Relaxed structures: ZrSn3S5Se3

One point defect at a time was put into ZrSn3S5Se3: S vacancy (site 1 of 5); S vacancy (site 4 of 5); Se-on-Sn antisite (site 3 of 3). The perfect cell has 36 atoms. Its lattice was held, and the atoms relaxed.

ZrSn3S5Se3 (P3m1), relaxed in HSE06+D3 (VASP):
{"group": "P3m1", "cell": {"a": 3.713, "c": 24.827}, "sites": [["S", "1a", 0, 0, 0.2488], ["S", "1a", 0, 0, 0.7563], ["S", "1b", "1/3", "2/3", 0.1218], ["S", "1b", "1/3", "2/3", 0.626], ["S", "1c", "2/3", "1/3", 0.8703], ["Se", "1a", 0, 0, 0], ["Se", "1a", 0, 0, 0.5043], ["Se", "1c", "2/3", "1/3", 0.3706], ["Sn", "1b", "1/3", "2/3", 0.3065], ["Sn", "1c", "2/3", "1/3", 0.064], ["Sn", "1c", "2/3", "1/3", 0.5683], ["Zr", "1b", "1/3", "2/3", 0.8132]]}

ZrSn3S5Se3 (P3m1), relaxed in rVV10 (our DFT code):
{"group": "P3m1", "cell": {"a": 3.797, "c": 23.902}, "sites": [["S", "1a", 0, 0, 0.2445], ["S", "1a", 0, 0, 0.7533], ["S", "1b", "1/3", "2/3", 0.8716], ["S", "1c", "2/3", "1/3", 0.1266], ["S", "1c", "2/3", "1/3", 0.6306], ["Se", "1a", 0, 0, 0.4998], ["Se", "1a", 0, 0, 0.996], ["Se", "1b", "1/3", "2/3", 0.3754], ["Sn", "1b", "1/3", "2/3", 0.0647], ["Sn", "1b", "1/3", "2/3", 0.5688], ["Sn", "1c", "2/3", "1/3", 0.3065], ["Zr", "1c", "2/3", "1/3", 0.8123]]}

A neutral S vacancy (site 1 of 5) in ZrSn3S5Se3 (P3m1), 36-atom cell, relaxed in HSE06+D3 (VASP):
35
Lattice="0 6.4308 0 -5.5692 -3.2154 0 0 0 24.8266" pbc="T T T"
Se 0 6.12 0.365
Sn -2.112 0.855 1.371
Sn -3.457 4.07 1.371
Sn 0 4.001 2.139
S -2.284 -0.992 3.067
S -3.285 2.223 3.067
S -3.728 0.182 6.169
S 0 0.192 6.154
S -1.841 3.398 6.169
Sn -1.854 -0.892 7.591
Sn -3.715 2.324 7.591
Sn 0 2.328 7.616
Se -3.707 -1.972 9.186
Se -1.862 1.244 9.186
Se 0 4.477 9.195
Se -3.713 0.054 12.496
Se 0 0.055 12.497
Se -1.856 3.27 12.496
Sn -3.713 -2.091 14.087
Sn -1.856 1.125 14.087
Sn 0 4.34 14.087
S -1.856 -1.022 15.518
S -3.713 2.194 15.518
S 0 2.194 15.519
S -3.712 -0.088 18.733
S -1.857 3.128 18.733
S 0 6.342 18.732
Zr -3.713 2.055 20.148
Zr 0 2.055 20.142
Zr -1.857 5.271 20.148
S -1.854 0.982 21.561
S -3.715 4.197 21.561
S 0 4.2 21.559
Se -3.873 -0.221 24.723
Se -1.696 2.994 24.723

A neutral S vacancy (site 1 of 5) in ZrSn3S5Se3 (P3m1), 36-atom cell, relaxed in rVV10 (our DFT code):
35
Lattice="0 6.5772 0 -5.696 -3.2886 0 0 0 23.9021" pbc="T T T"
Se 0 6.199 0.248
Sn -2.138 0.854 1.313
Sn -3.558 4.143 1.313
Sn 0 4.096 2.175
S -2.319 -1.03 3.059
S -3.377 2.258 3.059
S -3.833 0.205 5.83
S 0 0.227 5.799
S -1.863 3.494 5.83
Sn -1.89 -0.898 7.287
Sn -3.806 2.39 7.287
Sn 0 2.398 7.343
Se -3.783 -2.015 8.946
Se -1.913 1.273 8.946
Se 0 4.6 8.966
Se -3.797 0.072 11.918
Se 0 0.076 11.921
Se -1.899 3.36 11.918
Sn -3.798 -2.124 13.57
Sn -1.898 1.165 13.57
Sn 0 4.452 13.567
S -1.898 -1.036 15.046
S -3.798 2.253 15.046
S 0 2.256 15.048
S -3.796 -0.103 17.982
S -1.9 3.186 17.982
S 0 6.473 17.98
Zr -3.796 2.087 19.397
Zr 0 2.083 19.385
Zr -1.9 5.375 19.397
S -1.895 0.989 20.813
S -3.8 4.277 20.813
S 0 4.283 20.805
Se -3.98 -0.228 23.732
Se -1.716 3.06 23.732

A neutral S vacancy (site 1 of 5) in ZrSn3S5Se3 (P3m1), 36-atom cell, relaxed in r2SCAN+D3(BJ) (our DFT code):
35
Lattice="0 6.4512 0 -5.5869 -3.2256 0 0 0 24.2005" pbc="T T T"
Se 0 6.124 0.295
Sn -2.105 0.857 1.33
Sn -3.482 4.083 1.33
Sn 0 4.017 2.11
S -2.264 -1 3.032
S -3.323 2.226 3.032
S 0 0.204 5.932
S -3.747 0.19 5.954
S -1.84 3.415 5.954
Sn -1.858 -0.889 7.383
Sn -3.728 2.336 7.383
Sn 0 2.341 7.42
Se -3.716 -1.978 8.992
Se -1.871 1.248 8.992
Se 0 4.499 9.004
Se -3.724 0.06 12.14
Se 0 0.062 12.141
Se -1.862 3.286 12.14
Sn -3.725 -2.093 13.742
Sn -1.862 1.133 13.742
Sn 0 4.358 13.741
S -1.862 -1.022 15.186
S -3.725 2.203 15.186
S 0 2.205 15.187
S -3.724 -0.095 18.231
S -1.863 3.13 18.231
S 0 6.356 18.23
Zr -3.724 2.054 19.646
Zr 0 2.052 19.643
Zr -1.863 5.279 19.646
S -1.86 0.976 21.064
S -3.726 4.201 21.064
S 0 4.207 21.059
Se -3.881 -0.221 24.056
Se -1.705 3.004 24.056

A neutral S vacancy (site 4 of 5) in ZrSn3S5Se3 (P3m1), 36-atom cell, relaxed in HSE06+D3 (VASP):
35
Lattice="0 6.4308 0 -5.5692 -3.2154 0 0 0 24.8266" pbc="T T T"
Sn -5.563 1.063 1.581
Sn -1.85 1.063 1.581
Sn -3.706 4.279 1.581
S -5.564 -1.079 3.015
S -3.708 2.136 3.015
S -1.852 5.352 3.015
S -3.766 0.025 6.172
S -0.053 0.027 6.172
S -1.908 3.24 6.167
Sn -1.91 -1.047 7.602
Sn -3.765 2.17 7.602
Sn -0.055 2.171 7.606
Se -3.763 -2.119 9.191
Se -1.915 1.102 9.194
Se -0.059 4.315 9.194
Se -3.964 -0.045 12.434
Se -0.09 0.233 12.434
Se -2.105 3.354 12.91
Sn -2.152 0.941 13.913
Sn -0.038 4.602 13.913
Sn -3.941 -2.017 14.683
S -1.555 -0.754 15.608
S -3.841 1.716 15.608
S -1.749 3.149 18.746
S -3.611 -0.072 18.763
S -5.46 3.156 18.763
Zr -5.463 -1.138 20.177
Zr -3.609 2.078 20.169
Zr -1.752 5.295 20.169
S -5.466 1.009 21.585
S -1.754 1.007 21.585
S -3.603 4.219 21.587
Se -3.705 -0.009 24.819
Se -5.561 3.206 24.819
Se -1.848 3.206 24.819

A neutral S vacancy (site 4 of 5) in ZrSn3S5Se3 (P3m1), 36-atom cell, relaxed in rVV10 (our DFT code):
35
Lattice="0 6.5772 0 -5.696 -3.2886 0 0 0 23.9021" pbc="T T T"
Sn -5.687 1.086 1.545
Sn -1.889 1.086 1.545
Sn -3.789 4.375 1.544
S -5.69 -1.104 3.022
S -3.793 2.185 3.023
S -1.894 5.474 3.023
S -3.859 0.027 5.835
S -0.058 0.033 5.835
S -1.953 3.315 5.824
Sn -1.959 -1.069 7.308
Sn -3.855 2.223 7.308
Sn -0.065 2.225 7.323
Se -3.848 -2.168 8.952
Se -1.973 1.136 8.96
Se -0.076 4.422 8.96
Se -4.046 -0.068 11.881
Se -0.069 0.242 11.881
Se -2.178 3.445 12.31
Sn -2.19 0.98 13.38
Sn -0.05 4.688 13.38
Sn -4.01 -2.075 14.21
S -1.594 -0.784 15.122
S -3.92 1.765 15.122
S -3.693 -0.08 18.011
S -5.579 3.231 18.011
S -1.789 3.221 17.978
Zr -5.588 -1.164 19.411
Zr -3.691 2.127 19.415
Zr -1.793 5.414 19.415
S -5.591 1.031 20.827
S -1.794 1.031 20.827
S -3.681 4.313 20.833
Se -3.785 -0.012 23.802
Se -5.684 3.277 23.802
Se -1.886 3.277 23.803

A neutral S vacancy (site 4 of 5) in ZrSn3S5Se3 (P3m1), 36-atom cell, relaxed in r2SCAN+D3(BJ) (our DFT code):
35
Lattice="0 6.4512 0 -5.5869 -3.2256 0 0 0 24.2005" pbc="T T T"
Sn -5.572 1.062 1.539
Sn -1.848 1.062 1.539
Sn -3.71 4.288 1.538
S -5.575 -1.087 2.984
S -3.714 2.139 2.984
S -1.851 5.365 2.984
S -3.788 0.03 5.964
S -0.062 0.033 5.964
S -1.922 3.255 5.957
Sn -1.926 -1.045 7.405
Sn -3.787 2.183 7.405
Sn -0.066 2.184 7.412
Se -3.783 -2.121 9.005
Se -1.934 1.113 9.01
Se -0.073 4.337 9.01
Se -3.978 -0.038 12.09
Se -0.098 0.231 12.09
Se -2.126 3.373 12.536
Sn -2.158 0.959 13.572
Sn -0.051 4.608 13.572
Sn -3.957 -2.021 14.338
S -1.581 -0.774 15.273
S -3.849 1.749 15.273
S -1.747 3.154 18.232
S -3.614 -0.079 18.256
S -5.467 3.162 18.256
Zr -5.472 -1.146 19.667
Zr -3.612 2.08 19.663
Zr -1.749 5.306 19.663
S -5.476 1.007 21.08
S -1.752 1.006 21.08
S -3.605 4.227 21.083
Se -3.708 -0.014 24.139
Se -5.57 3.211 24.139
Se -1.845 3.211 24.139

A neutral Se-on-Sn antisite (site 3 of 3) in ZrSn3S5Se3 (P3m1), 36-atom cell, relaxed in HSE06+D3 (VASP):
{"group": "P31m", "cell": {"a": 6.431, "c": 24.827}, "sites": [["S", "1a", 0, 0, 0.8695], ["S", "2b", "1/3", "2/3", 0.8695], ["S", "3c", 0, 0.3332, 0.7557], ["S", "3c", 0, 0.3337, 0.2494], ["S", "3c", 0, 0.6599, 0.6262], ["S", "3c", 0, 0.6667, 0.1216], ["Se", "1a", 0, 0, 0.371], ["Se", "1a", 0, 0, 0.5596], ["Se", "2b", "1/3", "2/3", 0.3712], ["Se", "3c", 0, 0.3218, 0.5044], ["Se", "3c", 0, 0.3333, 0.9997], ["Sn", "1a", 0, 0, 0.0637], ["Sn", "2b", "1/3", "2/3", 0.0637], ["Sn", "2b", "1/3", "2/3", 0.5741], ["Sn", "3c", 0, 0.6669, 0.307], ["Zr", "3c", 0, 0.6667, 0.8124]]}

A neutral Se-on-Sn antisite (site 3 of 3) in ZrSn3S5Se3 (P3m1), 36-atom cell, relaxed in rVV10 (our DFT code):
{"group": "P31m", "cell": {"a": 6.577, "c": 23.902}, "sites": [["S", "1a", 0, 0, 0.8716], ["S", "2b", "1/3", "2/3", 0.8715], ["S", "3c", 0, 0.3332, 0.7532], ["S", "3c", 0, 0.3341, 0.2447], ["S", "3c", 0, 0.6612, 0.6302], ["S", "3c", 0, 0.6668, 0.1267], ["Se", "1a", 0, 0, 0.3751], ["Se", "1a", 0, 0, 0.5619], ["Se", "2b", "1/3", "2/3", 0.3758], ["Se", "3c", 0, 0.324, 0.4995], ["Se", "3c", 0, 0.3334, 0.9961], ["Sn", "1a", 0, 0, 0.0647], ["Sn", "2b", "1/3", "2/3", 0.0648], ["Sn", "2b", "1/3", "2/3", 0.5725], ["Sn", "3c", 0, 0.6667, 0.3066], ["Zr", "3c", 0, 0.6667, 0.8121]]}

A neutral Se-on-Sn antisite (site 3 of 3) in ZrSn3S5Se3 (P3m1), 36-atom cell, relaxed in r2SCAN+D3(BJ) (our DFT code):
{"group": "P31m", "cell": {"a": 6.451, "c": 24.201}, "sites": [["S", "1a", 0, 0, 0.8712], ["S", "2b", "1/3", "2/3", 0.8712], ["S", "3c", 0, 0.3333, 0.7542], ["S", "3c", 0, 0.3338, 0.2471], ["S", "3c", 0, 0.6614, 0.6284], ["S", "3c", 0, 0.6667, 0.1236], ["Se", "1a", 0, 0, 0.3727], ["Se", "1a", 0, 0, 0.5629], ["Se", "2b", "1/3", "2/3", 0.3731], ["Se", "3c", 0, 0.3238, 0.5027], ["Se", "3c", 0, 0.3334, 0.9977], ["Sn", "1a", 0, 0, 0.0637], ["Sn", "2b", "1/3", "2/3", 0.0637], ["Sn", "2b", "1/3", "2/3", 0.5725], ["Sn", "3c", 0, 0.6668, 0.3067], ["Zr", "3c", 0, 0.6667, 0.8125]]}
